Relaxed structures: LaC2

In LaC2, a fraction x of the C atoms was replaced by B. Every composition used one cell of 6 atoms with 4 of these sites, and the atoms and the lattice relaxed.

LaC2 (Fmmm), relaxed in r2SCAN:
{"group": "Fmmm", "cell": {"a": 5.59, "b": 5.594, "c": 6.575}, "sites": [["C", "8i", 0, 0, 0.4021], ["La", "4a", 0, 0, 0]]}

LaC2 (Fmmm), relaxed in PBEsol:
{"group": "Fmmm", "cell": {"a": 5.501, "b": 5.506, "c": 6.529}, "sites": [["C", "8i", 0, 0, 0.4009], ["La", "4a", 0, 0, 0]]}

La2BC3 (Amm2), relaxed in PBEsol:
{"group": "Amm2", "cell": {"a": 5.539, "b": 5.571, "c": 6.696}, "sites": [["B", "2a", 0, 0, 0.6164], ["C", "2a", 0, 0, 0.4074], ["C", "2b", 0.5, 0, 0.0804], ["C", "2b", 0.5, 0, 0.8877], ["La", "2a", 0, 0, 0.0241], ["La", "2b", 0.5, 0, 0.4839]]}

LaBC (I4mm), relaxed in r2SCAN:
{"group": "I4mm", "cell": {"a": 4.066, "c": 6.902}, "sites": [["B", "2a", 0, 0, 0.5941], ["C", "2a", 0, 0, 0.3935], ["La", "2a", 0, 0, 0.0123]]}

La2B3C (Amm2), unstable to distortion according to a learned potential, relaxed in PBEsol:
{"group": "Amm2", "cell": {"a": 5.476, "b": 5.624, "c": 6.916}, "sites": [["B", "2a", 0, 0, 0.3502], ["B", "2a", 0, 0, 0.5746], ["B", "2b", 0.5, 0, 0.1345], ["C", "2b", 0.5, 0, 0.9313], ["La", "2a", 0, 0, 0.9658], ["La", "2b", 0.5, 0, 0.5436]]}

LaB2 (Fmmm), relaxed in r2SCAN:
{"group": "Fmmm", "cell": {"a": 5.754, "b": 5.763, "c": 7.004}, "sites": [["B", "8i", 0, 0, 0.3908], ["La", "4a", 0, 0, 0]]}

LaB2 (Fmmm), relaxed in PBEsol:
{"group": "Fmmm", "cell": {"a": 5.618, "b": 5.627, "c": 6.89}, "sites": [["B", "8i", 0, 0, 0.3876], ["La", "4a", 0, 0, 0]]}
